Tetragonal K2Mn4O9 from first principles

The starting structure is that of Cs2V4O9 (P42/m), with V replaced by Mn, and Cs replaced by K.

Method
VASP relaxed the atoms and the lattice in PBE+U, with PBE PAW potentials (O, K_sv, Mn_pv), a 520 eV cutoff, Gaussian smearing of 0.05 eV, U = 3.9 eV on Mn d and 4×4×2 k-points along the computed cell's own vectors. r2SCAN was run once at that geometry, with no U, from the same starting spins. The spins are collinear and spin–orbit coupling is left out, so no moment has an orbital part. An atom's moment is the part within a sphere round it, so the atoms' moments needn't add up to the cell's. In a test, such moments on V to Ni lay typically 0.2 to 0.4 μB from measured ordered moments. In a test, a search of spin orders like the one below ended with antiparallel spins for three in four known antiferromagnets, and with parallel ones for seven in eight ferromagnets.

Computing times, on virtual CPUs of a shared Intel Xeon server
Method | k-points | Work | Runs | Total CPU time
PBE+U (VASP) | 4×4×2 | 1 cell of 30 atoms, relaxed | 6 | 5 h
r2SCAN (VASP) | 4×4×2 | 1 cell of 30 atoms, fixed geometry | 1 | 94 min
A total includes any relaxation, mostly from another method's geometry, and further runs for band edges, spin states, other properties or references, whose cells and meshes can differ.

A machine-learned potential finds that the relaxed structure, once disturbed, distorts and gains about 20 meV per atom or more. The PBE+U formation energy is against the pure elements, each relaxed by the same method but with no U on Mn. It includes the fitted corrections of Wang et al. (2021) that the Materials Project uses: −0.687 eV for each O and −1.668 eV for each Mn. In a test on known compounds, such values lay typically 0.05 eV per atom from measured enthalpies, and over 0.18 in one case of ten. It doesn't show whether the crystal is stable against other compounds.

Structure
The crystal is tetragonal (P42/m). Its 30-atom cell in fractional coordinates:
a, b, c = 5.803, 5.803, 14.199 Å; α, β, γ = 90°, 90°, 90°
O 0.7866 0.7781 0.9004
O 0.7781 0.2134 0.5996
O 0.2219 0.7866 0.5996
O 0.1845 0.3815 0.2927
O 0.6185 0.1845 0.2073
O 0.7781 0.2134 0.4004
O 0.8155 0.6185 0.7073
O 0.2134 0.2219 0.9004
O 0.3815 0.8155 0.2073
O 0.2134 0.2219 0.0996
O 0.3815 0.8155 0.7927
O 0.1845 0.3815 0.7073
O 0 0 0.75
O 0.6185 0.1845 0.7927
O 0.7866 0.7781 0.0996
O 0.8155 0.6185 0.2927
O 0.2219 0.7866 0.4004
O 0 0 0.25
K 0.7594 0.7758 0.5
K 0.7758 0.2406 0
K 0.2406 0.2242 0.5
K 0.2242 0.7594 0
Mn 0.2956 0.1349 0.7917
Mn 0.1349 0.7044 0.7083
Mn 0.7044 0.8651 0.7917
Mn 0.2956 0.1349 0.2083
Mn 0.1349 0.7044 0.2917
Mn 0.8651 0.2956 0.2917
Mn 0.8651 0.2956 0.7083
Mn 0.7044 0.8651 0.2083

Spin moments in μB, in the same order of atoms:
PBE+U: 0.01 0.01 0.01 −0.10 −0.10 0.01 −0.10 0.01 −0.10 0.01 −0.10 −0.10 −0.07 −0.10 0.01 −0.10 0.01 −0.07 0.00 0.00 0.00 0.00 3.01 3.01 3.01 3.01 3.01 3.01 3.01 3.01
r2SCAN: 0.17 0.17 0.17 −0.02 −0.02 0.17 −0.02 0.17 −0.02 0.17 −0.02 −0.02 0.00 −0.02 0.17 −0.02 0.17 0.00 0.00 0.00 0.00 0.00 2.73 2.73 2.73 2.73 2.73 2.73 2.73 2.73

Results
Net spin moment of the 30-atom cell: PBE+U gives 24.00 μB, r2SCAN gives 24.00 μB
Formation energy: PBE+U gives −1.624 eV/atom
Volume: PBE+U gives 15.94 Å³ per atom

In PBE+U the state given has parallel spins, and a gap at the computed k-points. Its spins started with sizes of 5 μB on Mn. The crystal was first relaxed from a start with parallel spins, and two other patterns of signs were then tried at that geometry. The first state is the one given. The nearest other had antiparallel spins that cancel, and lay 29 meV per atom of Mn above it. An order that wasn't tried may lie lower. The relaxation kept the symmetry of the atoms and their starting spins. Any distortions of under 0.02 Å were then averaged out.